Relaxed structures: NbMoCo6

A uniaxial stress strained NbMoCo6 along [0001]. Positive strain is tensile. The atoms and the rest of the lattice relaxed, so that the only stress is the imposed one.

NbMoCo6 (P-6m2), spin-polarized, relaxed in PBE (VASP):
{"group": "P-6m2", "cell": {"a": 5.132, "c": 4.116}, "sites": [["Co", "3j", 0.1751, 0.3501, 0], ["Co", "3k", 0.009, 0.5045, 0.5], ["Mo", "1e", "2/3", "1/3", 0], ["Nb", "1b", 0, 0, 0.5]]}

NbMoCo6 (P-6m2), -0.75% uniaxial strain along [0001], spin-polarized, relaxed in PBE (VASP):
{"group": "P-6m2", "cell": {"a": 5.142, "c": 4.085}, "sites": [["Co", "3j", 0.1752, 0.3505, 0], ["Co", "3k", 0.0091, 0.5046, 0.5], ["Mo", "1e", "2/3", "1/3", 0], ["Nb", "1b", 0, 0, 0.5]]}

NbMoCo6 (P-6m2), -1.5% uniaxial strain along [0001], spin-polarized, relaxed in PBE (VASP):
{"group": "P-6m2", "cell": {"a": 5.151, "c": 4.055}, "sites": [["Co", "3j", 0.1755, 0.3509, 0], ["Co", "3k", 0.0092, 0.5046, 0.5], ["Mo", "1e", "2/3", "1/3", 0], ["Nb", "1b", 0, 0, 0.5]]}

NbMoCo6 (P-6m2), -2.25% uniaxial strain along [0001], spin-polarized, relaxed in PBE (VASP):
{"group": "P-6m2", "cell": {"a": 5.161, "c": 4.024}, "sites": [["Co", "3j", 0.1757, 0.3514, 0], ["Co", "3k", 0.0095, 0.5047, 0.5], ["Mo", "1e", "2/3", "1/3", 0], ["Nb", "1b", 0, 0, 0.5]]}

NbMoCo6 (P-6m2), -2.25% uniaxial strain along [0001], other dimensions held, spin-polarized, relaxed in PBE (VASP):
{"group": "P-6m2", "cell": {"a": 5.132, "c": 4.024}, "sites": [["Co", "3j", 0.1758, 0.3516, 0], ["Co", "3k", 0.0101, 0.505, 0.5], ["Mo", "1e", "2/3", "1/3", 0], ["Nb", "1b", 0, 0, 0.5]]}
